Relaxed structures: HfSnO4

Biaxial strain was applied to HfSnO4 in the (010) plane. Positive strain is tensile. Indices refer to the conventional cell of the ordered crystal (Cmmm). On the tetragonal axes of the simpler crystal in which Sn and Hf aren't told apart, (010) is of the type {110}. The atoms and the rest of the lattice relaxed, so that the only stress is the imposed one.

HfSnO4 (Cmmm), -0.8% biaxial strain in the (010) plane, relaxed in PBEsol (VASP):
{"group": "Cmmm", "cell": {"a": 6.72, "b": 6.842, "c": 3.169}, "sites": [["Hf", "2c", 0, 0.5, 0.5], ["O", "4g", 0.1946, 0.5, 0], ["O", "4j", 0, 0.1959, 0.5], ["Sn", "2a", 0, 0, 0]]}

HfSnO4 (Cmmm), +0.8% biaxial strain in the (010) plane, relaxed in PBEsol (VASP):
{"group": "Cmmm", "cell": {"a": 6.808, "b": 6.828, "c": 3.22}, "sites": [["Hf", "2c", 0, 0.5, 0.5], ["O", "4h", 0.1947, 0, 0.5], ["O", "4i", 0, 0.3067, 0], ["Sn", "2a", 0, 0, 0]]}

HfSnO4 (Cmmm), +1.6% biaxial strain in the (010) plane, relaxed in PBEsol (VASP):
{"group": "Cmmm", "cell": {"a": 6.791, "b": 6.882, "c": 3.246}, "sites": [["Hf", "2c", 0, 0.5, 0.5], ["O", "4h", 0.1941, 0, 0.5], ["O", "4i", 0, 0.3074, 0], ["Sn", "2a", 0, 0, 0]]}

HfSnO4 (Cmmm), +1.6% biaxial strain in the (010) plane, other dimensions held, relaxed in PBEsol (VASP):
{"group": "Cmmm", "cell": {"a": 6.825, "b": 6.882, "c": 3.246}, "sites": [["Hf", "2c", 0, 0.5, 0.5], ["O", "4h", 0.1942, 0, 0.5], ["O", "4i", 0, 0.3075, 0], ["Sn", "2a", 0, 0, 0]]}
